KLaAl8 (C2/m)

The starting structure is that of SrAl4 (I4/mmm), with Sr replaced by equal parts of K and La in one ordered arrangement.

PBE: plane-wave DFT (GPAW), gave the structure
PET-OMat-S: machine-learned potential, relaxed for itself

Computing times, on virtual CPUs of a shared server
Method | k-points | One run
PBE (GPAW) | 7×7×4 | 3.9 min on 4 CPUs
PET-OMat-S | n/a | under 1 s on 1 CPU
One run is the wall time to compute the 10-atom cell from scratch, at fixed geometry with those k-points, plus any analysis of its bands, orbitals and charges, which differs between methods.

The density of states is a broadened average over interpolated bands, and can be 20% or more from the value at the Fermi level itself.

The crystal is monoclinic (C2/m). Its primitive cell in POSCAR format:
KLaAl8
1.0
6.0923 -2.2155 -0.0044
6.0923 2.2155 -0.0044
-3.3151 0 8.2231
Al K La
8 1 1
Direct
0.752 0.752 0.1262
0.252 0.252 0.3638
0.3888 0.3888 0.1855
0.6205 0.6205 0.3116
0.748 0.748 0.6362
0.248 0.248 0.8738
0.3795 0.3795 0.6884
0.6112 0.6112 0.8145
0 0 0.5
0 0 0

At 0 K, PET-OMat-S finds no imaginary vibration in a supercell of 80 atoms.

Formation energy (eV/atom): PBE gives −0.157, PET-OMat-S gives −0.156
Volume per atom (Å³): PBE gives 22.19, PET-OMat-S gives 22.17
Bulk modulus (GPa): PET-OMat-S gives 56
Density of states at E_F (states/eV per atom): PBE gives 0.26

It has no band gap in PBE. With 9×9×5 k-points in place of 7×7×4, PBE gives a density of states at E_F of 0.30 states/eV per atom.